Relaxed structures: Cd6ZnTe7

One point defect at a time was put into Cd6ZnTe7: Cd vacancy (site 5 of 6); Cd-on-Te antisite (site 7 of 7). The perfect cell has 42 atoms. Its lattice was held, and the atoms relaxed.

Cd6ZnTe7 (R3m), relaxed in PBEsol:
{"group": "R3m", "cell": {"a": 4.543, "c": 78.128}, "sites": [["Cd", "3a", 0, 0, 0.0002], ["Cd", "3a", 0, 0, 0.2852], ["Cd", "3a", 0, 0, 0.4303], ["Cd", "3a", 0, 0, 0.5702], ["Cd", "3a", 0, 0, 0.7153], ["Cd", "3a", 0, 0, 0.8551], ["Te", "3a", 0, 0, 0.1094], ["Te", "3a", 0, 0, 0.2494], ["Te", "3a", 0, 0, 0.3944], ["Te", "3a", 0, 0, 0.5343], ["Te", "3a", 0, 0, 0.6794], ["Te", "3a", 0, 0, 0.8192], ["Te", "3a", 0, 0, 0.9644], ["Zn", "3a", 0, 0, 0.143]]}

A neutral Cd vacancy (site 5 of 6) in Cd6ZnTe7 (R3m), 42-atom cell, relaxed in PBEsol:
41
Lattice="0 -7.8692 0 -6.8149 3.9346 0 -2.2716 -1.3115 -26.0426" pbc="T T T"
Cd -4.541 -5.245 -25.935
Cd -6.816 -1.316 -25.936
Cd -2.276 -1.31 -25.936
Te -6.816 -3.945 -24.946
Te -2.264 -3.93 -24.945
Te -4.553 0.004 -24.946
Cd -6.814 -4.049 -22.092
Cd -2.174 -3.878 -22.091
Cd -4.642 0.058 -22.092
Te -2.272 -6.558 -21.222
Te -4.544 -2.623 -21.222
Te -6.815 1.311 -20.891
Cd -2.27 -6.554 -18.349
Cd -4.54 -2.623 -18.349
Te -4.748 -5.364 -17.657
Te -2.065 -1.428 -17.658
Te -6.812 -1.074 -17.658
Zn -4.543 -5.246 -15.055
Zn -6.814 -1.311 -15.055
Zn -2.271 -1.312 -15.055
Te -6.814 -3.925 -14.23
Te -2.279 -3.939 -14.23
Te -4.534 -0.004 -14.23
Cd -6.815 -3.926 -11.418
Cd -2.279 -3.939 -11.418
Cd -4.536 -0.004 -11.418
Te -2.272 -6.557 -10.386
Te -4.543 -2.623 -10.386
Te -6.814 1.312 -10.409
Cd -2.274 -6.557 -7.568
Cd -4.544 -2.625 -7.568
Cd -6.813 1.313 -7.587
Te -4.547 -5.248 -6.558
Te -6.816 -1.308 -6.566
Te -2.269 -1.314 -6.566
Cd -4.546 -5.248 -3.726
Cd -6.816 -1.31 -3.738
Cd -2.271 -1.313 -3.738
Te -6.819 -3.932 -2.732
Te -2.271 -3.934 -2.731
Te -4.543 -0.005 -2.732

A neutral Cd vacancy (site 5 of 6) in Cd6ZnTe7 (R3m), 42-atom cell, relaxed in r2SCAN:
41
Lattice="0 -7.9482 0 -6.8834 3.9741 0 -2.2945 -1.3247 -26.307" pbc="T T T"
Cd -4.591 -5.3 -26.214
Cd -6.885 -1.326 -26.214
Cd -2.297 -1.325 -26.214
Te -6.885 -3.981 -25.224
Te -2.292 -3.972 -25.225
Te -4.596 0.002 -25.224
Cd -6.884 -4.074 -22.343
Cd -2.21 -3.925 -22.344
Cd -4.676 0.049 -22.343
Te -2.295 -6.624 -21.444
Te -4.59 -2.65 -21.444
Te -6.885 1.324 -21.193
Cd -2.293 -6.62 -18.548
Cd -4.585 -2.65 -18.548
Te -4.757 -5.396 -17.797
Te -2.124 -1.42 -17.797
Te -6.88 -1.129 -17.797
Zn -4.584 -5.296 -15.183
Zn -6.882 -1.326 -15.183
Zn -2.295 -1.323 -15.183
Te -6.882 -3.966 -14.35
Te -2.299 -3.976 -14.35
Te -4.581 -0.002 -14.35
Cd -6.882 -3.966 -11.515
Cd -2.3 -3.977 -11.516
Cd -4.581 -0.003 -11.515
Te -2.294 -6.623 -10.481
Te -4.588 -2.649 -10.481
Te -6.882 1.325 -10.499
Cd -6.882 1.325 -7.654
Cd -2.296 -6.623 -7.638
Cd -4.589 -2.651 -7.638
Te -4.592 -5.301 -6.626
Te -6.884 -1.322 -6.632
Te -2.292 -1.327 -6.632
Cd -4.592 -5.3 -3.771
Cd -6.885 -1.324 -3.778
Cd -2.294 -1.326 -3.778
Te -6.887 -3.973 -2.772
Te -2.295 -3.974 -2.772
Te -4.589 -0.004 -2.772

A neutral Cd-on-Te antisite (site 7 of 7) in Cd6ZnTe7 (R3m), 42-atom cell, relaxed in PBEsol:
42
Lattice="0 -7.8692 0 -6.8149 3.9346 0 -2.2716 -1.3115 -26.0426" pbc="T T T"
Cd -2.307 -9.139 -26.037
Cd -4.525 -5.297 -26.037
Cd -6.788 -1.296 -26.023
Te -6.8 -3.942 -25.081
Te -2.271 -3.918 -25.081
Cd -4.548 -0.003 -24.907
Cd -6.816 -3.935 -22.281
Cd -2.273 -3.935 -22.281
Cd -4.553 -0.005 -22.075
Te -2.247 -6.543 -21.273
Te -4.545 -2.662 -21.262
Te -6.85 1.33 -21.262
Cd -2.258 -6.55 -18.456
Cd -4.542 -2.637 -18.447
Cd -6.826 1.32 -18.447
Te -4.541 -5.259 -17.492
Te -6.804 -1.306 -17.493
Te -2.282 -1.303 -17.492
Zn -4.541 -5.246 -14.849
Zn -6.814 -1.311 -14.85
Zn -2.271 -1.309 -14.849
Te -6.813 -3.934 -14.135
Te -2.271 -3.933 -14.135
Te -4.543 0 -14.13
Cd -6.815 -3.935 -11.327
Cd -2.272 -3.935 -11.327
Cd -4.543 0 -11.324
Te -2.272 -6.558 -10.349
Te -4.544 -2.624 -10.348
Te -6.816 1.312 -10.348
Cd -4.544 -2.626 -7.551
Cd -6.818 1.312 -7.551
Cd -2.272 -6.558 -7.55
Te -4.546 -5.248 -6.575
Te -6.814 -1.311 -6.577
Te -2.274 -1.313 -6.575
Cd -4.54 -5.251 -3.778
Cd -6.817 -1.313 -3.781
Cd -2.274 -1.306 -3.778
Te -6.82 -3.931 -2.797
Te -2.272 -3.941 -2.797
Te -4.539 0.003 -2.786
